Crystal record: NbVMo (I4mm)

This crystal was derived from NbWMo (I4mm; itself made from Mo by substitution) by replacing W by V.

How was it computed?
PBEsol: plane-wave DFT (our DFT code), gave the structure
SevenNet-l3i5: machine-learned potential, relaxed for itself

Computing times, on virtual CPUs of a shared Intel Xeon (Granite Rapids) server
Method | k-points | One run
PBEsol (our DFT code) | 11×11×11 | 29 s on 1 CPU
r2SCAN (our DFT code) | 11×11×11 | 40 s on 1 CPU
SevenNet-l3i5 | n/a | under 1 s on 1 CPU
One run is the wall time to compute the 3-atom cell from scratch, at fixed geometry with those k-points, plus any analysis of its bands, orbitals and charges, which differs between methods.

The plasma energy is the unscreened one, from the bands' slopes on the Fermi surface, which was sampled on a fine grid of its own, and not on the k-mesh. It is not the plasmon's energy, which is shifted by transitions between bands. Among metals that have been measured, Drude fits to optical data mostly come within 10% of such values for simple and noble metals. They are up to about 40% lower for transition metals and their compounds, and lower still for strongly correlated ones. The mean over directions is a root mean square. The product ρλ of resistivity and mean free path follows from the Fermi surface alone, which was sampled on a fine grid of its own, and not on the k-mesh. It assumes one mean free path λ for all electrons, and gives neither ρ nor λ by itself. The smaller it is, the less resistivity a thin film's or wire's surfaces add. As a guide to real films it is rough: among metals that have been measured, fits to resistivity against thickness match it for some, and are larger for most, at times tenfold. The mean over directions is a harmonic one.

Where are the atoms?
The crystal is tetragonal (I4mm). Its primitive cell in extended XYZ format, in Å:
3
Lattice="0 -3.1107 0 -3.1107 0 0 1.5553 -1.5553 -4.7103" pbc="T T T"
Nb 0 -3.111 -3.138
Mo -1.555 -1.555 -1.508
V 0 -3.111 -0.064

What is known of its stability?
At 0 K, PBEsol in the program Quantum ESPRESSO finds no imaginary vibration at the zone centre.

What does the calculation predict?
Method | Formation energy (eV/atom) | Volume per atom (Å³) | Drude plasma energy (mean over directions), in eV | Resistivity times mean free path, ρλ (mean over directions), in 10⁻¹⁶ Ω m²
PBEsol | −0.067 | 15.19 | 6.71 | 6.19
SevenNet-l3i5 | −0.080 | 15.69 | n/a | n/a

It has no band gap in PBEsol, and the states at the Fermi level are mainly V d, Nb d and Mo d.

What has been measured?
A sample of this composition has been made, with a cell that fits Im-3m (Feng et al., 2022).